Relaxed structures: Nb3Te4

In Nb3Te4, one Nb atom in 18 was replaced by Na, Mg or In. All runs used one cell of 42 atoms, in which the atoms and the lattice relaxed.

Na substituting for Nb in Nb3Te4 (P63/m), 1 in 18, relaxed in r2SCAN:
42
Lattice="10.9444 0.0258 0 -5.45 9.3017 0 0 0 11.1217" pbc="T T T"
Nb -1.429 4.538 0.678
Nb 2.205 5.693 0.848
Te -3.111 6.689 0.813
Te 1.217 3.092 0.885
Te 5.444 3.116 0.868
Nb -0.645 8.371 0.899
Te 2.111 8.779 0.913
Te 3.376 0.565 2.78
Nb 6.119 0.975 2.78
Te 8.755 2.815 2.78
Nb 3.228 3.584 2.78
Na 6.697 4.942 2.78
Te -0.008 6.153 2.78
Te 4.081 6.251 2.78
Te 2.111 8.779 4.648
Te 1.217 3.092 4.675
Te 5.444 3.116 4.693
Nb 2.205 5.693 4.713
Te -3.111 6.689 4.748
Nb -0.645 8.371 4.662
Nb -1.429 4.538 4.883
Te 3.346 0.577 6.505
Nb 6.103 0.957 6.517
Te 8.737 2.536 6.532
Nb 3.241 3.583 6.543
Te 4.329 6.16 6.479
Nb 7.091 4.781 6.606
Te 0.079 6.227 6.552
Te 1.166 3.135 8.341
Te 5.476 3.11 8.341
Nb -1.518 4.556 8.341
Nb 2.301 5.699 8.341
Te -3.2 6.787 8.341
Nb -0.651 8.379 8.341
Te 2.124 8.727 8.341
Nb 3.241 3.583 10.14
Nb 7.091 4.781 10.077
Te 0.079 6.227 10.13
Te 3.346 0.577 10.178
Nb 6.103 0.957 10.166
Te 8.737 2.536 10.151
Te 4.329 6.16 10.203

Na substituting for Nb in Nb3Te4 (P63/m), 1 in 18, relaxed in PBEsol:
42
Lattice="10.7749 0.0031 0 -5.3845 9.1887 0 0 0 10.8995" pbc="T T T"
Nb -1.398 4.481 0.704
Nb 2.128 5.622 0.843
Te -3.072 6.653 0.794
Te 1.153 3.038 0.874
Te 5.366 3.076 0.867
Nb -0.65 8.234 0.873
Te 2.092 8.612 0.891
Te 3.333 0.579 2.725
Nb 6.062 0.964 2.725
Te 8.578 2.689 2.725
Nb 3.186 3.515 2.725
Na 6.636 4.875 2.725
Te -0.024 6.071 2.725
Te 4.039 6.16 2.725
Te 1.153 3.038 4.576
Te 5.366 3.076 4.583
Nb 2.128 5.622 4.607
Nb -0.65 8.234 4.577
Te 2.092 8.612 4.559
Nb -1.398 4.481 4.746
Te -3.072 6.653 4.656
Te 4.27 6.074 6.343
Te 3.282 0.593 6.369
Nb 6.027 0.951 6.376
Te 8.569 2.472 6.394
Nb 3.195 3.512 6.394
Te 0.055 6.146 6.427
Nb 6.922 4.703 6.468
Te 1.114 3.085 8.175
Te 5.373 3.055 8.175
Nb -1.492 4.497 8.175
Nb 2.233 5.637 8.175
Te -3.152 6.728 8.175
Nb -0.663 8.258 8.175
Te 2.097 8.583 8.175
Nb 6.922 4.703 9.881
Te 0.055 6.146 9.922
Te 3.282 0.593 9.981
Nb 6.027 0.951 9.973
Te 8.569 2.472 9.955
Nb 3.195 3.512 9.955
Te 4.27 6.074 10.006

Na substituting for Nb in Nb3Te4 (P63/m), 1 in 18, relaxed in HSE06:
42
Lattice="10.8634 0.0309 0 -5.4051 9.2096 0 0 0 11.0402" pbc="T T T"
Nb -1.425 4.492 0.672
Nb 2.2 5.643 0.831
Te -3.081 6.633 0.804
Te 1.2 3.062 0.876
Te 5.404 3.087 0.856
Nb -0.635 8.286 0.872
Te 2.104 8.697 0.898
Te 3.369 0.556 2.76
Nb 6.094 0.975 2.76
Te 8.686 2.772 2.76
Nb 3.192 3.549 2.76
Na 6.656 4.899 2.76
Te -0.007 6.096 2.76
Te 4.051 6.196 2.76
Te 1.2 3.062 4.644
Nb -0.635 8.286 4.648
Te 2.104 8.697 4.622
Te 5.404 3.087 4.664
Nb 2.2 5.643 4.689
Te -3.081 6.633 4.716
Nb -1.425 4.492 4.848
Te 4.312 6.1 6.434
Te 3.32 0.575 6.462
Nb 6.064 0.951 6.491
Te 8.667 2.509 6.488
Nb 3.209 3.549 6.5
Te 0.081 6.165 6.514
Nb 7.039 4.743 6.554
Te 1.147 3.111 8.28
Te 5.428 3.088 8.28
Nb -1.509 4.515 8.28
Nb 2.296 5.65 8.28
Te -3.177 6.729 8.28
Nb -0.642 8.297 8.28
Te 2.123 8.634 8.28
Nb 7.039 4.743 10.006
Te 0.081 6.165 10.046
Te 3.32 0.575 10.099
Nb 6.064 0.951 10.069
Te 8.667 2.509 10.072
Nb 3.209 3.549 10.06
Te 4.312 6.1 10.127

Na substituting for Nb in Nb3Te4 (P63/m), 1 in 18, relaxed in HISS:
42
Lattice="10.8663 0.0366 0 -5.4016 9.202 0 0 0 11.0458" pbc="T T T"
Nb -1.432 4.482 0.669
Nb 2.217 5.641 0.83
Te -3.078 6.619 0.811
Te 1.212 3.069 0.871
Te 5.402 3.083 0.851
Nb -0.631 8.294 0.873
Te 2.099 8.702 0.897
Te 3.367 0.559 2.761
Nb 6.086 0.975 2.761
Te 8.7 2.772 2.761
Nb 3.192 3.564 2.761
Na 6.647 4.892 2.761
Te -0.002 6.096 2.761
Te 4.054 6.2 2.761
Te 2.099 8.702 4.626
Te 1.212 3.069 4.652
Te 5.402 3.083 4.672
Nb 2.217 5.641 4.693
Te -3.078 6.619 4.712
Nb -0.631 8.294 4.65
Nb -1.432 4.482 4.854
Te 4.314 6.096 6.439
Te 3.322 0.571 6.47
Nb 6.057 0.947 6.501
Te 8.68 2.511 6.494
Nb 3.208 3.558 6.519
Nb 7.065 4.744 6.548
Te 0.084 6.161 6.512
Te 1.148 3.114 8.284
Te 5.44 3.094 8.284
Nb -1.517 4.509 8.284
Nb 2.302 5.641 8.284
Te -3.183 6.714 8.284
Nb -0.635 8.293 8.284
Te 2.12 8.633 8.284
Nb 3.208 3.558 10.049
Nb 7.065 4.744 10.02
Te 3.322 0.571 10.098
Nb 6.057 0.947 10.067
Te 8.68 2.511 10.075
Te 4.314 6.096 10.13
Te 0.084 6.161 10.057

Mg substituting for Nb in Nb3Te4 (P63/m), 1 in 18, relaxed in r2SCAN:
42
Lattice="10.8789 -0.014 0 -5.4515 9.3289 0 0 0 11.1281" pbc="T T T"
Nb -1.441 4.559 0.662
Te -3.182 6.685 0.842
Te 1.18 3.093 0.889
Te 5.406 3.107 0.893
Nb 2.201 5.684 0.876
Nb -0.68 8.389 0.924
Te 2.083 8.768 0.921
Te 3.325 0.556 2.782
Nb 6.08 0.921 2.782
Te 8.643 2.817 2.782
Nb 3.184 3.6 2.782
Mg 6.7 4.886 2.782
Te -0.028 6.157 2.782
Te 4.131 6.24 2.782
Nb -0.68 8.389 4.64
Te 2.083 8.768 4.643
Te 1.18 3.093 4.675
Te 5.406 3.107 4.671
Nb 2.201 5.684 4.688
Te -3.182 6.685 4.722
Nb -1.441 4.559 4.902
Te 3.321 0.563 6.497
Nb 6.08 0.92 6.506
Te 8.679 2.512 6.542
Nb 3.207 3.59 6.524
Te 0.062 6.244 6.538
Te 4.29 6.166 6.49
Nb 7.01 4.742 6.624
Te 1.152 3.127 8.346
Te 5.419 3.07 8.346
Nb -1.519 4.578 8.346
Nb 2.271 5.692 8.346
Te -3.217 6.8 8.346
Nb -0.683 8.395 8.346
Te 2.086 8.729 8.346
Nb 7.01 4.742 10.068
Te 3.321 0.563 10.195
Nb 6.08 0.92 10.186
Te 8.679 2.512 10.15
Nb 3.207 3.59 10.168
Te 0.062 6.244 10.154
Te 4.29 6.166 10.202

Mg substituting for Nb in Nb3Te4 (P63/m), 1 in 18, relaxed in PBEsol:
42
Lattice="10.7197 -0.0248 0 -5.3811 9.1981 0 0 0 10.9045" pbc="T T T"
Nb -1.418 4.498 0.689
Te -3.14 6.654 0.814
Te 1.119 3.039 0.875
Te 5.337 3.062 0.892
Nb 2.135 5.611 0.871
Nb -0.685 8.234 0.892
Te 2.066 8.596 0.898
Te 3.285 0.571 2.726
Nb 6.026 0.921 2.726
Te 8.511 2.666 2.726
Nb 3.143 3.521 2.726
Mg 6.697 4.812 2.726
Te -0.042 6.067 2.726
Te 4.1 6.133 2.726
Te 1.119 3.039 4.577
Te 5.337 3.062 4.56
Nb 2.135 5.611 4.581
Te -3.14 6.654 4.638
Nb -0.685 8.234 4.56
Te 2.066 8.596 4.554
Nb -1.418 4.498 4.763
Te 3.259 0.584 6.364
Nb 6.007 0.928 6.373
Te 8.525 2.453 6.404
Nb 3.168 3.517 6.377
Te 4.24 6.076 6.354
Te 0.045 6.154 6.413
Nb 6.856 4.668 6.481
Te 5.324 3.021 8.178
Te 1.104 3.075 8.178
Nb -1.486 4.515 8.178
Nb 2.209 5.625 8.178
Te -3.167 6.731 8.178
Nb -0.688 8.258 8.178
Te 2.069 8.576 8.178
Nb 6.856 4.668 9.876
Te 0.045 6.154 9.943
Te 3.259 0.584 9.993
Nb 6.007 0.928 9.983
Te 8.525 2.453 9.952
Nb 3.168 3.517 9.98
Te 4.24 6.076 10.002

Mg substituting for Nb in Nb3Te4 (P63/m), 1 in 18, relaxed in HSE06:
42
Lattice="10.7776 -0.0125 0 -5.3995 9.2604 0 0 0 11.0344" pbc="T T T"
Nb -1.433 4.524 0.656
Te -3.144 6.65 0.828
Te 1.165 3.069 0.879
Te 5.352 3.085 0.883
Nb 2.179 5.647 0.852
Nb -0.67 8.332 0.911
Te 2.073 8.695 0.91
Te 3.295 0.558 2.759
Nb 6.033 0.913 2.759
Te 8.566 2.773 2.759
Nb 3.158 3.567 2.759
Mg 6.655 4.853 2.759
Te -0.024 6.107 2.759
Te 4.086 6.193 2.759
Te 1.165 3.069 4.638
Te 5.352 3.085 4.635
Nb -0.67 8.332 4.606
Te 2.073 8.695 4.607
Nb 2.179 5.647 4.665
Te -3.144 6.65 4.689
Nb -1.433 4.524 4.861
Te 3.283 0.566 6.444
Nb 6.026 0.908 6.45
Te 4.262 6.121 6.439
Te 8.588 2.491 6.489
Nb 3.177 3.564 6.482
Te 0.061 6.202 6.491
Nb 6.943 4.715 6.563
Te 5.366 3.046 8.276
Te 1.129 3.103 8.276
Nb -1.505 4.546 8.276
Nb 2.252 5.651 8.276
Te -3.186 6.757 8.276
Nb -0.68 8.341 8.276
Te 2.073 8.66 8.276
Nb 6.943 4.715 9.988
Te 3.283 0.566 10.107
Nb 6.026 0.908 10.102
Te 8.588 2.491 10.063
Nb 3.177 3.564 10.069
Te 4.262 6.121 10.113
Te 0.061 6.202 10.06

Mg substituting for Nb in Nb3Te4 (P63/m), 1 in 18, relaxed in HISS:
42
Lattice="10.7799 -0.0125 0 -5.4007 9.2593 0 0 0 11.0368" pbc="T T T"
Nb -1.436 4.517 0.65
Nb 2.191 5.643 0.849
Te -3.141 6.633 0.834
Te 1.176 3.074 0.875
Te 5.346 3.084 0.876
Nb -0.667 8.346 0.918
Te 2.068 8.698 0.912
Te 3.293 0.563 2.759
Nb 6.024 0.909 2.759
Te 8.565 2.784 2.759
Nb 3.158 3.579 2.759
Mg 6.632 4.847 2.759
Te -0.021 6.105 2.759
Te 4.083 6.198 2.759
Te 1.176 3.074 4.644
Te 5.346 3.084 4.643
Nb -0.667 8.346 4.601
Te 2.068 8.698 4.606
Nb 2.191 5.643 4.669
Te -3.141 6.633 4.684
Nb -1.436 4.517 4.869
Te 3.285 0.56 6.449
Nb 6.019 0.898 6.447
Te 4.261 6.116 6.443
Te 8.596 2.493 6.492
Nb 3.173 3.571 6.502
Te 0.062 6.202 6.489
Nb 6.963 4.713 6.562
Te 5.375 3.046 8.278
Te 1.125 3.109 8.278
Nb -1.514 4.544 8.278
Nb 2.255 5.644 8.278
Te -3.191 6.747 8.278
Nb -0.677 8.346 8.278
Te 2.066 8.664 8.278
Nb 6.963 4.713 9.993
Te 3.285 0.56 10.107
Nb 6.019 0.898 10.108
Te 8.596 2.493 10.064
Nb 3.173 3.571 10.053
Te 4.261 6.116 10.113
Te 0.062 6.202 10.067

In substituting for Nb in Nb3Te4 (P63/m), 1 in 18, relaxed in r2SCAN:
42
Lattice="10.9092 0.0002 0 -5.4543 9.3403 0 0 0 11.1773" pbc="T T T"
Nb -1.404 4.556 0.602
Te -3.162 6.718 0.736
Nb 2.187 5.677 0.848
Te 1.184 3.082 0.885
Te 5.421 3.117 0.901
Nb -0.667 8.42 0.929
Te 2.093 8.792 0.921
Te 3.331 0.558 2.794
Nb 6.087 0.921 2.794
Te 8.663 2.867 2.794
Nb 3.162 3.605 2.794
In 6.779 5.043 2.794
Te -0.044 6.146 2.794
Te 4.047 6.273 2.794
Te 1.184 3.082 4.704
Te 5.421 3.117 4.688
Nb 2.187 5.677 4.741
Nb -0.667 8.42 4.66
Te 2.093 8.792 4.667
Te -3.162 6.718 4.853
Nb -1.404 4.556 4.987
Te 3.344 0.576 6.528
Nb 3.222 3.593 6.545
Te 4.297 6.174 6.527
Nb 6.102 0.919 6.559
Te 8.702 2.518 6.584
Te 0.075 6.264 6.581
Nb 7.039 4.745 6.709
Te 1.173 3.126 8.383
Te 5.431 3.069 8.383
Nb -1.492 4.572 8.383
Nb 2.279 5.693 8.383
Te -3.182 6.812 8.383
Nb -0.66 8.428 8.383
Te 2.113 8.735 8.383
Nb 7.039 4.745 10.057
Te 3.344 0.576 10.238
Nb 6.102 0.919 10.207
Te 8.702 2.518 10.182
Nb 3.222 3.593 10.221
Te 4.297 6.174 10.239
Te 0.075 6.264 10.185

In substituting for Nb in Nb3Te4 (P63/m), 1 in 18, relaxed in PBEsol (doubtful: this method may have relaxed the cell to another structure than the given one):
42
Lattice="10.6644 0.0172 0 -5.3173 9.2282 0 0 0 10.8595" pbc="T T T"
Te -3.144 6.845 0.697
Nb -1.474 4.539 0.828
Te 1.08 3.094 0.88
Te 5.34 3.084 0.912
Nb 2.148 5.646 0.88
Nb -0.658 8.281 0.85
Te 2.096 8.617 0.892
Te 3.28 0.598 2.715
Nb 6.019 0.951 2.715
Te 8.718 2.347 2.715
Nb 3.113 3.532 2.715
In 6.968 4.917 2.715
Te 4.148 6.108 2.715
Te -0.037 6.152 2.715
Te 1.08 3.094 4.549
Te 5.34 3.084 4.518
Nb 2.148 5.646 4.549
Te 2.096 8.617 4.537
Nb -1.474 4.539 4.602
Nb -0.658 8.281 4.579
Te -3.144 6.845 4.733
Nb 5.99 0.956 6.34
Te 8.498 2.522 6.343
Nb 3.156 3.552 6.328
Te 4.227 6.111 6.339
Te 3.242 0.639 6.352
Nb 6.838 4.731 6.438
Te 0.019 6.153 6.362
Te 1.099 3.103 8.145
Te 5.319 3.064 8.145
Nb -1.499 4.518 8.145
Nb 2.178 5.653 8.145
Te -3.146 6.765 8.145
Nb -0.668 8.296 8.145
Te 2.087 8.607 8.145
Te 3.242 0.639 9.937
Nb 5.99 0.956 9.949
Te 8.498 2.522 9.946
Nb 6.838 4.731 9.852
Te 0.019 6.153 9.927
Nb 3.156 3.552 9.961
Te 4.227 6.111 9.95

In substituting for Nb in Nb3Te4 (P63/m), 1 in 18, relaxed in HSE06:
42
Lattice="10.8043 -0.0057 0 -5.4069 9.28 0 0 0 11.0696" pbc="T T T"
Nb -1.416 4.524 0.594
Te -3.135 6.7 0.719
Nb 2.167 5.642 0.838
Te 1.163 3.064 0.87
Te 5.367 3.096 0.893
Nb -0.662 8.371 0.919
Te 2.08 8.713 0.91
Te 3.3 0.569 2.767
Nb 6.041 0.906 2.767
Te 8.586 2.799 2.767
Nb 3.134 3.582 2.767
In 6.769 4.999 2.767
Te -0.05 6.097 2.767
Te 4.025 6.222 2.767
Te 5.367 3.096 4.641
Nb -0.662 8.371 4.616
Te 2.08 8.713 4.625
Te 1.163 3.064 4.665
Nb 2.167 5.642 4.697
Te -3.135 6.7 4.815
Nb -1.416 4.524 4.941
Te 3.303 0.58 6.467
Nb 6.045 0.901 6.49
Te 8.601 2.491 6.525
Nb 3.19 3.568 6.497
Te 4.263 6.13 6.467
Te 0.069 6.222 6.52
Nb 6.959 4.715 6.633
Te 5.376 3.04 8.302
Te 1.142 3.103 8.302
Nb -1.484 4.546 8.302
Nb 2.252 5.651 8.302
Te -3.158 6.773 8.302
Nb -0.665 8.374 8.302
Te 2.09 8.663 8.302
Nb 6.959 4.715 9.972
Te 3.303 0.58 10.138
Nb 6.045 0.901 10.114
Te 8.601 2.491 10.08
Nb 3.19 3.568 10.107
Te 4.263 6.13 10.138
Te 0.069 6.222 10.085

In substituting for Nb in Nb3Te4 (P63/m), 1 in 18, relaxed in HISS:
42
Lattice="10.7954 -0.013 0 -5.4087 9.2682 0 0 0 11.0697" pbc="T T T"
Nb -1.44 4.533 0.621
Te -3.157 6.694 0.729
Te 1.158 3.063 0.88
Te 5.365 3.075 0.885
Nb 2.19 5.62 0.863
Nb -0.671 8.365 0.915
Te 2.064 8.696 0.913
Te 3.295 0.566 2.767
Nb 6.026 0.889 2.767
Te 8.57 2.796 2.767
Nb 3.133 3.595 2.767
In 6.728 4.986 2.767
Te -0.056 6.104 2.767
Te 4.056 6.226 2.767
Te 5.365 3.075 4.649
Nb -0.671 8.365 4.62
Te 2.064 8.696 4.622
Te 1.158 3.063 4.654
Nb 2.19 5.62 4.672
Te -3.157 6.694 4.806
Nb -1.44 4.533 4.914
Te 3.299 0.57 6.47
Nb 6.034 0.882 6.49
Te 8.622 2.488 6.518
Nb 3.174 3.57 6.484
Te 4.258 6.111 6.466
Te 0.068 6.202 6.505
Nb 6.975 4.694 6.621
Te 5.372 3.03 8.302
Te 1.146 3.106 8.302
Nb -1.509 4.541 8.302
Nb 2.263 5.633 8.302
Te -3.186 6.754 8.302
Nb -0.67 8.356 8.302
Te 2.077 8.648 8.302
Nb 6.975 4.694 9.984
Te 3.299 0.57 10.134
Nb 6.034 0.882 10.114
Te 8.622 2.488 10.086
Nb 3.174 3.57 10.121
Te 4.258 6.111 10.139
Te 0.068 6.202 10.1
